Relaxed structures: MgSiO3

The amount of Se in MgSiO3 was varied, by putting it in place of one Si atom in cells of 60, 30 and 20 atoms. In each cell the atoms and the lattice relaxed.

Se substituting for Si in MgSiO3 (Cmcm), 8.33% Se, relaxed in HSE06:
{"group": "C2/m", "cell": {"a": 16.184, "b": 8.125, "c": 9.138, "beta": 124.05}, "sites": [["Mg", "4i", 0.1231, 0.5, 0.3596], ["Mg", "4i", 0.1339, 0, 0.8689], ["Mg", "8j", 0.1243, 0.3341, 0.8611], ["Mg", "8j", 0.1274, 0.1698, 0.3716], ["O", "4i", 0.0271, 0.5, 0.9027], ["O", "4i", 0.0277, 0, 0.4023], ["O", "4i", 0.124, 0.5, 0.696], ["O", "4i", 0.1351, 0, 0.2214], ["O", "4i", 0.2224, 0.5, 0.096], ["O", "4i", 0.223, 0, 0.5993], ["O", "8j", 0.0277, 0.3343, 0.4038], ["O", "8j", 0.0295, 0.1875, 0.8954], ["O", "8j", 0.1252, 0.1664, 0.6977], ["O", "8j", 0.1261, 0.333, 0.1986], ["O", "8j", 0.2191, 0.3304, 0.5928], ["O", "8j", 0.2236, 0.1644, 0.1008], ["Se", "2a", 0, 0, 0], ["Si", "2d", 0, 0.5, 0.5], ["Si", "4g", 0, 0.3384, 0], ["Si", "4h", 0, 0.1664, 0.5], ["Si", "4i", 0.2457, 0.5, 0.7425], ["Si", "8j", 0.2497, 0.3331, 0.2504]]}

Se substituting for Si in MgSiO3 (Cmcm), 8.33% Se, relaxed in PBEsol:
{"group": "C2/m", "cell": {"a": 16.241, "b": 8.163, "c": 9.165, "beta": 124.09}, "sites": [["Mg", "4i", 0.1231, 0.5, 0.36], ["Mg", "4i", 0.1319, 0, 0.8676], ["Mg", "8j", 0.1253, 0.3342, 0.8626], ["Mg", "8j", 0.1271, 0.1698, 0.3713], ["O", "4i", 0.027, 0.5, 0.9017], ["O", "4i", 0.0274, 0, 0.401], ["O", "4i", 0.1241, 0.5, 0.6963], ["O", "4i", 0.1354, 0, 0.222], ["O", "4i", 0.2225, 0.5, 0.0952], ["O", "4i", 0.2231, 0, 0.5984], ["O", "8j", 0.0276, 0.3345, 0.4029], ["O", "8j", 0.0291, 0.1877, 0.8934], ["O", "8j", 0.1252, 0.1664, 0.6976], ["O", "8j", 0.126, 0.3329, 0.1984], ["O", "8j", 0.2191, 0.3303, 0.5921], ["O", "8j", 0.2235, 0.1645, 0.0997], ["Se", "2a", 0, 0, 0], ["Si", "2d", 0, 0.5, 0.5], ["Si", "4g", 0, 0.3384, 0], ["Si", "4h", 0, 0.1667, 0.5], ["Si", "4i", 0.2457, 0.5, 0.7426], ["Si", "8j", 0.2498, 0.3332, 0.2505]]}

Se substituting for Si in MgSiO3 (Cmcm), 8.33% Se, relaxed in r2SCAN:
{"group": "C2/m", "cell": {"a": 16.209, "b": 8.144, "c": 9.146, "beta": 124.06}, "sites": [["Mg", "4i", 0.1231, 0.5, 0.3601], ["Mg", "4i", 0.1326, 0, 0.8683], ["Mg", "8j", 0.1251, 0.3342, 0.8624], ["Mg", "8j", 0.1271, 0.1699, 0.3715], ["O", "4i", 0.0271, 0.5, 0.9024], ["O", "4i", 0.0276, 0, 0.4018], ["O", "4i", 0.1241, 0.5, 0.6963], ["O", "4i", 0.1356, 0, 0.2227], ["O", "4i", 0.2224, 0.5, 0.0955], ["O", "4i", 0.2229, 0, 0.5989], ["O", "8j", 0.0277, 0.3345, 0.4035], ["O", "8j", 0.0293, 0.1884, 0.8942], ["O", "8j", 0.1252, 0.1664, 0.6979], ["O", "8j", 0.1261, 0.3331, 0.1987], ["O", "8j", 0.2189, 0.3303, 0.5924], ["O", "8j", 0.2234, 0.1645, 0.1002], ["Se", "2a", 0, 0, 0], ["Si", "2d", 0, 0.5, 0.5], ["Si", "4g", 0, 0.3386, 0], ["Si", "4h", 0, 0.1667, 0.5], ["Si", "4i", 0.2456, 0.5, 0.7425], ["Si", "8j", 0.2498, 0.3331, 0.2505]]}

Se substituting for Si in MgSiO3 (Cmcm), 16.7% Se, relaxed in HSE06:
{"group": "C2/m", "cell": {"a": 9.186, "b": 8.22, "c": 6.774, "beta": 90.42}, "sites": [["Mg", "4i", 0.2316, 0.5, 0.7276], ["Mg", "8j", 0.2421, 0.1696, 0.7485], ["O", "4i", 0.0863, 0, 0.7322], ["O", "4i", 0.1238, 0.5, 0.0529], ["O", "4i", 0.1244, 0.5, 0.4448], ["O", "8j", 0.0731, 0.3336, 0.7453], ["O", "8j", 0.1235, 0.1668, 0.4396], ["O", "8j", 0.1307, 0.1883, 0.0578], ["Se", "2a", 0, 0, 0], ["Si", "2c", 0, 0, 0.5], ["Si", "4g", 0, 0.3393, 0], ["Si", "4h", 0, 0.3325, 0.5]]}

Se substituting for Si in MgSiO3 (Cmcm), 16.7% Se, relaxed in PBEsol:
{"group": "C2/m", "cell": {"a": 9.21, "b": 8.257, "c": 6.79, "beta": 90.56}, "sites": [["Mg", "4i", 0.2325, 0.5, 0.7356], ["Mg", "8j", 0.2423, 0.1694, 0.745], ["O", "4i", 0.0866, 0, 0.7317], ["O", "4i", 0.125, 0.5, 0.0529], ["O", "4i", 0.1254, 0.5, 0.4458], ["O", "8j", 0.0728, 0.3335, 0.7463], ["O", "8j", 0.1244, 0.1672, 0.4404], ["O", "8j", 0.1325, 0.1881, 0.0582], ["Se", "2a", 0, 0, 0], ["Si", "2c", 0, 0, 0.5], ["Si", "4g", 0, 0.3389, 0], ["Si", "4h", 0, 0.333, 0.5]]}

Se substituting for Si in MgSiO3 (Cmcm), 16.7% Se, relaxed in r2SCAN:
{"group": "C2/m", "cell": {"a": 9.194, "b": 8.243, "c": 6.784, "beta": 90.52}, "sites": [["Mg", "4i", 0.2324, 0.5, 0.7316], ["Mg", "8j", 0.2425, 0.1695, 0.7464], ["O", "4i", 0.0871, 0, 0.7313], ["O", "4i", 0.1243, 0.5, 0.053], ["O", "4i", 0.1249, 0.5, 0.4451], ["O", "8j", 0.0732, 0.3336, 0.7455], ["O", "8j", 0.1238, 0.1669, 0.4396], ["O", "8j", 0.1317, 0.1891, 0.0581], ["Se", "2a", 0, 0, 0], ["Si", "2c", 0, 0, 0.5], ["Si", "4g", 0, 0.3393, 0], ["Si", "4h", 0, 0.3328, 0.5]]}

Se substituting for Si in MgSiO3 (Cmcm), 25% Se, relaxed in HSE06:
{"group": "P-1", "cell": {"a": 4.823, "b": 5.551, "c": 7.357, "alpha": 68.1, "beta": 84.61, "gamma": 73.04}, "sites": [["Mg", "2i", 0.4744, 0.2725, 0.7204], ["Mg", "2i", 0.476, 0.7478, 0.757], ["O", "2i", 0.1448, 0.5902, 0.7468], ["O", "2i", 0.1709, 0.0921, 0.7289], ["O", "2i", 0.2451, 0.9583, 0.4421], ["O", "2i", 0.2461, 0.4739, 0.4416], ["O", "2i", 0.2587, 0.6293, 0.0585], ["O", "2i", 0.2652, 0.1825, 0.0566], ["Se", "1a", 0, 0, 0], ["Si", "1c", 0, 0.5, 0], ["Si", "2i", 0.0037, 0.2489, 0.4933]]}

Se substituting for Si in MgSiO3 (Cmcm), 25% Se, relaxed in PBEsol:
{"group": "P-1", "cell": {"a": 4.83, "b": 5.575, "c": 7.367, "alpha": 68.14, "beta": 84.59, "gamma": 73.13}, "sites": [["Mg", "2i", 0.476, 0.2709, 0.7277], ["Mg", "2i", 0.4781, 0.752, 0.7508], ["O", "2i", 0.1444, 0.5916, 0.7473], ["O", "2i", 0.1716, 0.093, 0.7283], ["O", "2i", 0.2476, 0.9582, 0.4417], ["O", "2i", 0.248, 0.4734, 0.4418], ["O", "2i", 0.2614, 0.6283, 0.0592], ["O", "2i", 0.2699, 0.1831, 0.0548], ["Se", "1a", 0, 0, 0], ["Si", "1c", 0, 0.5, 0], ["Si", "2i", 0.0023, 0.25, 0.4936]]}

Se substituting for Si in MgSiO3 (Cmcm), 25% Se, relaxed in r2SCAN:
{"group": "P-1", "cell": {"a": 4.824, "b": 5.568, "c": 7.362, "alpha": 68.15, "beta": 84.64, "gamma": 73.08}, "sites": [["Mg", "2i", 0.476, 0.2715, 0.7253], ["Mg", "2i", 0.478, 0.7508, 0.7522], ["O", "2i", 0.1449, 0.5915, 0.7467], ["O", "2i", 0.1729, 0.0928, 0.7277], ["O", "2i", 0.2462, 0.9584, 0.4414], ["O", "2i", 0.2471, 0.4738, 0.4415], ["O", "2i", 0.26, 0.6277, 0.0592], ["O", "2i", 0.2686, 0.1841, 0.0553], ["Se", "1a", 0, 0, 0], ["Si", "1c", 0, 0.5, 0], ["Si", "2i", 0.0025, 0.2497, 0.4935]]}
